Hexagonal Na2WSe4 from first principles

This crystal was built from Na2OsO4 (P-62m) by replacing O by Se, then replacing Os by W.

Structure relaxed by PBE in the program GPAW. Also run on that structure: the hybrid HSE06 (VASP). Relaxed separately: the machine-learned potential MACE-MPA-0.

Computing times, on virtual CPUs of a shared server
Method | k-points | One run
PBE (GPAW) | 3×3×10 | 3.5 min on 8 CPUs
r2SCAN (VASP) | 3×3×10 | not given
HSE06 (VASP) | 2×2×5 | not given
MACE-MPA-0 | n/a | under 1 s on 1 CPU
One run is the wall time to compute the 21-atom cell from scratch, at fixed geometry with those k-points, plus any analysis of its bands, orbitals and charges, which differs between methods.

A machine-learned potential finds that this structure, once disturbed, distorts and gains at least 44 meV per atom. The HSE06 k-mesh misses a band edge, which was reached by a step of 0.47 eV along the PBE bands. Spin-orbit coupling is left out of the properties listed below, though the crystal holds W.

data_Na2WSe4
_symmetry_space_group_name_H-M 'P-62m'
_symmetry_Int_Tables_number 189
_cell_length_a 12.929
_cell_length_b 12.929
_cell_length_c 3.47
_cell_angle_alpha 90
_cell_angle_beta 90
_cell_angle_gamma 120
loop_
_atom_site_label
_atom_site_fract_x
_atom_site_fract_y
_atom_site_fract_z
Se1 0 0.1855 0.5
Se2 0 0.4724 0.5
Se3 0.224 0.4362 0
Na1 0 0 0
Na2 0.3333 0.6667 0.5
Na3 0 0.7174 0.5
W1 0 0.3342 0

W has 6 Se at 2.49 to 2.59 Å.

Property | PBE | HSE06 | MACE-MPA-0
Band gap (eV) | 0.16 | 0.50 | n/a
Formation energy (eV/atom) | −0.535 | n/a | −0.522
Volume per atom (Å³) | 23.92 | n/a | 23.82

At 0 K, MACE-MPA-0 finds a vibration that is very soft or unstable.